Computed properties of BiSb2Te3 (P3m1)

The starting structure is that of SbTe (P-3m1), with 1/3 of the Sb replaced by Bi in one ordered arrangement.

Structure relaxed by PBE+D3(BJ) in the program VASP. Also run on that structure: the hybrid HSE06 (VASP), revPBE+D3(BJ) (GPAW) and all-electron LDA (FLEUR).

Computing times, on virtual CPUs of a shared server
Method | k-points | One run
PBE+D3(BJ) (VASP) | 8×8×1 | not given
revPBE+D3(BJ) (GPAW) | 8×8×1 | 3.1 min on 8 CPUs
LDA (FLEUR) | 8×8×1 | not given
r2SCAN+rVV10 (VASP) | 8×8×1 | not given
HSE06 (VASP) | 5×5×1 | not given
One run is the wall time to compute the 12-atom cell from scratch, at fixed geometry with those k-points, plus any analysis of its bands, orbitals and charges, which differs between methods.

The HSE06 k-mesh misses a band edge, which was reached by a step of 0.30 eV along the PBE+D3(BJ) bands. Spin-orbit coupling is left out of the properties listed below, though the crystal holds Bi and Te.

Property | Method and value
Band gap (eV) | HSE06 gives 0.12, revPBE+D3(BJ) gives 0.07, LDA gives 0.06
Formation energy (eV/atom) | PBE+D3(BJ) gives −0.145
Volume per atom (Å³) | PBE+D3(BJ) gives 31.97

The crystal is trigonal (P3m1). Its primitive cell in extended XYZ format, in Å:
12
Lattice="2.1668 -3.7531 0 2.1668 3.7531 0 0 0 23.5882" pbc="T T T"
Sb 0 0 20.518
Sb 2.167 1.251 16.664
Sb 2.167 -1.251 12.662
Sb 2.167 1.251 11.12
Te 2.167 -1.251 1.15
Te 2.167 1.251 22.196
Te 2.167 -1.251 18.583
Te 2.167 1.251 4.969
Te 0 0 8.78
Te 0 0 14.97
Bi 0 0 2.913
Bi 2.167 -1.251 7.004

Bi has 6 Te at 3.06 to 3.24 Å.